Relaxed structures: Sr3NiAg

One point defect at a time was put into Sr3NiAg: Ni vacancy; Ag interstitial; B interstitial. The perfect cell has 30 atoms. Its lattice was held, and the atoms relaxed.

Sr3NiAg (P-1), relaxed in r2SCAN:
{"group": "P-1", "cell": {"a": 4.154, "b": 9.408, "c": 9.512, "alpha": 80.32, "beta": 90.0, "gamma": 77.25}, "sites": [["Ag", "2i", 0.4293, 0.1414, 0.3975], ["Ni", "2i", 0.2352, 0.5296, 0.0304], ["Sr", "2i", 0.0617, 0.8767, 0.3373], ["Sr", "2i", 0.2226, 0.5552, 0.7078], ["Sr", "2i", 0.3931, 0.2131, 0.0427]]}

Sr3NiAg (P-1), relaxed in PBEsol:
{"group": "P-1", "cell": {"a": 4.115, "b": 9.097, "c": 9.208, "alpha": 82.54, "beta": 90.0, "gamma": 76.93}, "sites": [["Ag", "2i", 0.427, 0.1462, 0.4027], ["Ni", "2i", 0.2321, 0.5357, 0.0359], ["Sr", "2i", 0.061, 0.8777, 0.3297], ["Sr", "2i", 0.2249, 0.5498, 0.7053], ["Sr", "2i", 0.394, 0.2124, 0.0457]]}

Sr3NiAg (P-1), relaxed in r2SCAN+rVV10:
{"group": "P-1", "cell": {"a": 4.128, "b": 9.312, "c": 9.411, "alpha": 99.24, "beta": 90.0, "gamma": 102.8}, "sites": [["Ag", "2i", 0.4288, 0.8575, 0.3985], ["Ni", "2i", 0.2345, 0.469, 0.0317], ["Sr", "2i", 0.0623, 0.1245, 0.3355], ["Sr", "2i", 0.2233, 0.4462, 0.7058], ["Sr", "2i", 0.3938, 0.7881, 0.0438]]}

A neutral Ni vacancy in Sr3NiAg (P-1), 30-atom cell, relaxed in r2SCAN:
29
Lattice="1.0337 -4.1536 -9.4553 -9.1568 6.2304 0.5909 9.1568 6.2304 -0.5909" pbc="T T T"
Ni 5.366 0.02 -9.467
Sr -1.184 -2.08 -8.933
Ni -3.828 2.07 -8.855
Sr -0.907 2.101 -8.925
Sr -0.891 6.194 -8.929
Sr 5.849 1.956 -7.027
Sr -3.345 0.1 -6.454
Sr -3.364 4.154 -6.464
Sr 1.704 0.005 -6.31
Sr 1.748 4.139 -6.254
Sr 1.734 8.311 -6.321
Ag 8.369 4.16 -6.179
Ag -0.762 2.095 -5.526
Ag -0.709 6.196 -5.546
Ag 1.609 2.047 -3.768
Ag 1.678 6.23 -3.777
Ag -7.509 4.18 -3.225
Sr 4.402 4.117 -3.079
Sr -0.747 8.308 -3.069
Sr 4.424 8.317 -3.098
Sr -0.905 -0.012 -3.01
Sr -0.883 4.162 -2.99
Sr -4.772 6.262 -2.471
Ni 5.158 6.069 -0.923
Sr 2.008 2.094 -0.476
Sr 2.168 6.223 -0.508
Sr 2.13 10.417 -0.535
Ni -4.042 4.315 -0.286
Ni -4.241 8.305 -0.036

A neutral Ni vacancy in Sr3NiAg (P-1), 30-atom cell, relaxed in PBEsol:
29
Lattice="0.8173 -4.115 -9.1717 -8.8522 6.1725 0.3969 8.8522 6.1725 -0.3969" pbc="T T T"
Ni 5.024 0.036 -9.119
Sr -1.363 -2.063 -8.679
Ni -3.865 2.037 -8.692
Sr -1.004 2.09 -8.642
Sr -0.991 6.134 -8.65
Sr 5.466 1.919 -6.691
Sr -3.429 4.12 -6.353
Sr -3.413 0.115 -6.305
Sr 1.473 -0.001 -6.127
Sr 1.528 4.1 -6.056
Sr 1.511 8.239 -6.142
Ag 7.884 4.11 -5.763
Ag -0.939 2.08 -5.296
Ag -0.88 6.146 -5.319
Ag 1.554 6.194 -3.652
Ag 1.487 2.02 -3.643
Ag -7.338 4.13 -3.29
Sr 4.236 4.067 -2.982
Sr 4.287 8.243 -3.002
Sr -0.84 8.231 -2.886
Sr -0.979 -0.019 -2.831
Sr -0.957 4.13 -2.806
Sr -4.631 6.213 -2.559
Ni 5.118 6 -0.959
Ni -3.773 4.287 -0.507
Sr 2.138 6.177 -0.468
Sr 2.105 10.301 -0.491
Sr 1.951 2.073 -0.433
Ni -3.997 8.227 -0.21

A neutral Ni vacancy in Sr3NiAg (P-1), 30-atom cell, relaxed in r2SCAN+rVV10:
29
Lattice="0.9855 -4.1277 -9.3595 -9.0643 6.1915 0.5484 9.0643 6.1915 -0.5484" pbc="T T T"
Ni 5.295 0.029 -9.375
Sr -1.216 -2.067 -8.834
Ni -3.811 2.053 -8.798
Sr -0.906 2.092 -8.823
Sr -0.889 6.152 -8.827
Sr 5.746 1.939 -6.92
Sr -3.357 0.103 -6.389
Sr -3.372 4.13 -6.41
Sr 1.685 8.261 -6.252
Sr 1.653 0.004 -6.244
Sr 1.702 4.111 -6.184
Ag 8.232 4.136 -6.056
Ag -0.751 6.152 -5.468
Ag -0.807 2.085 -5.447
Ag 1.565 2.03 -3.718
Ag 1.636 6.19 -3.728
Ag -7.463 4.158 -3.216
Sr 4.353 4.083 -3.074
Sr 4.379 8.266 -3.084
Sr -0.782 8.255 -3.007
Sr -0.948 -0.013 -2.94
Sr -0.924 4.135 -2.922
Sr -4.729 6.227 -2.503
Ni 5.167 6.023 -0.968
Sr 1.989 2.083 -0.465
Sr 2.164 6.19 -0.497
Sr 2.123 10.346 -0.523
Ni -3.949 4.295 -0.36
Ni -4.162 8.254 -0.088

A neutral Ag interstitial in Sr3NiAg (P-1), 30-atom cell, relaxed in r2SCAN:
{"group": "P-1", "cell": {"a": 10.379, "b": 11.091, "c": 11.091, "alpha": 111.65, "beta": 95.4, "gamma": 110.83}, "sites": [["Ag", "1a", 0, 0, 0], ["Ag", "2i", 0.3971, 0.5616, 0.7011], ["Ag", "2i", 0.4024, 0.8936, 0.037], ["Ag", "2i", 0.4025, 0.2318, 0.376], ["Ni", "2i", 0.0297, 0.2467, 0.7732], ["Ni", "2i", 0.0304, 0.5782, 0.1088], ["Ni", "2i", 0.0305, 0.9114, 0.4421], ["Sr", "2i", 0.043, 0.4082, 0.6205], ["Sr", "2i", 0.0479, 0.7329, 0.9498], ["Sr", "2i", 0.0483, 0.0825, 0.2994], ["Sr", "2i", 0.2926, 0.8744, 0.3206], ["Sr", "2i", 0.2938, 0.2087, 0.6563], ["Sr", "2i", 0.294, 0.5407, 0.9862], ["Sr", "2i", 0.3344, 0.1716, 0.0533], ["Sr", "2i", 0.3359, 0.5065, 0.3822], ["Sr", "2i", 0.3365, 0.8407, 0.7163]]}

A neutral Ag interstitial in Sr3NiAg (P-1), 30-atom cell, relaxed in PBEsol:
{"group": "P-1", "cell": {"a": 10.086, "b": 10.799, "c": 10.799, "alpha": 110.28, "beta": 97.66, "gamma": 109.45}, "sites": [["Ag", "1a", 0, 0, 0], ["Ag", "2i", 0.3999, 0.5587, 0.7032], ["Ag", "2i", 0.407, 0.8934, 0.0418], ["Ag", "2i", 0.4084, 0.2318, 0.3813], ["Ni", "2i", 0.035, 0.2441, 0.7793], ["Ni", "2i", 0.036, 0.9103, 0.4458], ["Ni", "2i", 0.036, 0.5781, 0.1136], ["Sr", "2i", 0.0451, 0.4083, 0.6213], ["Sr", "2i", 0.0521, 0.7326, 0.9483], ["Sr", "2i", 0.0527, 0.0869, 0.3027], ["Sr", "2i", 0.2954, 0.8739, 0.3233], ["Sr", "2i", 0.296, 0.5377, 0.9895], ["Sr", "2i", 0.2968, 0.2063, 0.6611], ["Sr", "2i", 0.3286, 0.5035, 0.3795], ["Sr", "2i", 0.3291, 0.8373, 0.7141], ["Sr", "2i", 0.331, 0.1715, 0.0524]]}

A neutral Ag interstitial in Sr3NiAg (P-1), 30-atom cell, relaxed in r2SCAN+rVV10:
{"group": "P-1", "cell": {"a": 10.277, "b": 10.991, "c": 10.991, "alpha": 111.43, "beta": 95.84, "gamma": 110.54}, "sites": [["Ag", "1a", 0, 0, 0], ["Ag", "2i", 0.3972, 0.5607, 0.7013], ["Ag", "2i", 0.403, 0.8936, 0.0379], ["Ag", "2i", 0.4035, 0.232, 0.377], ["Ni", "2i", 0.0311, 0.246, 0.7748], ["Ni", "2i", 0.032, 0.9113, 0.4429], ["Ni", "2i", 0.032, 0.5784, 0.11], ["Sr", "2i", 0.0436, 0.4086, 0.6203], ["Sr", "2i", 0.0493, 0.733, 0.9488], ["Sr", "2i", 0.0499, 0.0845, 0.3004], ["Sr", "2i", 0.2947, 0.875, 0.3216], ["Sr", "2i", 0.2958, 0.5404, 0.9874], ["Sr", "2i", 0.2959, 0.2086, 0.6579], ["Sr", "2i", 0.334, 0.1727, 0.0524], ["Sr", "2i", 0.3342, 0.5065, 0.3807], ["Sr", "2i", 0.3346, 0.8406, 0.7151]]}

A neutral B interstitial in Sr3NiAg (P-1), 30-atom cell, relaxed in r2SCAN:
31
Lattice="1.0337 -4.1536 -9.4553 -9.1568 6.2304 0.5909 9.1568 6.2304 -0.5909" pbc="T T T"
B 5.526 4.306 -9.705
Ni 5.346 0.115 -9.422
Sr -0.852 -2.061 -8.977
Sr -0.909 2.108 -8.951
Sr -0.96 6.31 -8.967
Ni -3.76 2.04 -8.889
Ni 4.28 3.977 -8.347
Sr 5.882 2.033 -6.915
Sr -3.298 -0.069 -6.467
Sr -3.258 4.141 -6.457
Sr 1.952 0.034 -6.381
Sr 1.89 4.165 -6.357
Sr 1.918 8.304 -6.394
Ag 8.625 4.166 -6.25
Ag -0.603 2.052 -5.635
Ag -0.589 6.248 -5.645
Ag 1.791 6.273 -3.864
Ag 1.796 2.09 -3.843
Ag -7.319 4.136 -3.301
Sr -0.642 -0.007 -3.157
Sr -0.713 4.163 -3.155
Sr -0.682 8.331 -3.146
Sr 4.519 8.309 -3.11
Sr 4.449 4.187 -2.999
Sr -4.695 6.241 -2.431
Sr 1.995 6.163 -0.563
Sr 2.083 2.058 -0.538
Sr 2.078 10.322 -0.52
Ni 4.809 6.565 -0.446
Ni -4.199 4.032 -0.052
Ni -4.232 8.36 0.006

A neutral B interstitial in Sr3NiAg (P-1), 30-atom cell, relaxed in PBEsol:
31
Lattice="0.8173 -4.115 -9.1717 -8.8522 6.1725 0.3969 8.8522 6.1725 -0.3969" pbc="T T T"
Ni 4.957 0.103 -9.018
Sr -0.956 -2.055 -8.707
Ni -3.834 2.021 -8.694
Sr -1.026 2.087 -8.673
Sr -1.077 6.251 -8.699
Ni 3.951 3.948 -8.029
Sr 5.506 2.031 -6.594
Sr -3.362 -0.072 -6.356
Sr -3.322 4.114 -6.324
Sr 1.751 0.044 -6.216
Sr 1.722 8.214 -6.242
Sr 1.61 4.128 -6.138
Ag 8.181 4.121 -5.854
Ag -0.799 2.011 -5.395
Ag -0.769 6.219 -5.417
Ag 1.682 2.055 -3.714
Ag 1.669 6.246 -3.741
Ag -7.106 4.084 -3.406
Sr -0.674 -0.024 -2.994
Sr -0.77 4.128 -2.98
Sr -0.751 8.266 -2.982
Sr 4.286 4.155 -2.867
Sr -4.471 2.05 -2.626
Sr -4.549 6.187 -2.495
Sr 2.024 2.048 -0.496
Sr 1.933 6.129 -0.529
Sr 2.022 10.218 -0.501
Ni 4.711 6.482 -0.405
Ni -3.981 3.995 -0.214
B 4.375 8.37 -0.225
Ni -4.011 8.281 -0.143

A neutral B interstitial in Sr3NiAg (P-1), 30-atom cell, relaxed in r2SCAN+rVV10:
31
Lattice="0.9855 -4.1277 -9.3595 -9.0643 6.1915 0.5484 9.0643 6.1915 -0.5484" pbc="T T T"
B 5.437 4.275 -9.601
Ni 5.239 0.11 -9.291
Sr -0.863 -2.051 -8.885
Sr -0.924 2.097 -8.857
Sr -0.977 6.273 -8.877
Ni -3.769 2.028 -8.804
Ni 4.19 3.951 -8.244
Sr 5.789 2.027 -6.807
Sr -3.299 -0.07 -6.404
Sr -3.261 4.117 -6.388
Sr 1.927 0.041 -6.331
Sr 1.823 4.141 -6.282
Sr 1.891 8.247 -6.346
Ag 8.513 4.139 -6.152
Ag -0.642 2.029 -5.566
Ag -0.625 6.22 -5.579
Ag 1.766 2.074 -3.8
Ag 1.76 6.244 -3.822
Ag -7.244 4.107 -3.314
Sr -0.656 -0.013 -3.112
Sr -0.737 4.138 -3.105
Sr -0.702 8.285 -3.1
Sr 4.481 8.253 -3.09
Sr 4.403 4.163 -2.972
Sr -4.644 6.203 -2.444
Sr 1.966 6.129 -0.562
Sr 2.054 2.045 -0.532
Sr 2.051 10.256 -0.521
Ni 4.771 6.511 -0.434
Ni -4.141 4.01 -0.084
Ni -4.176 8.308 -0.022
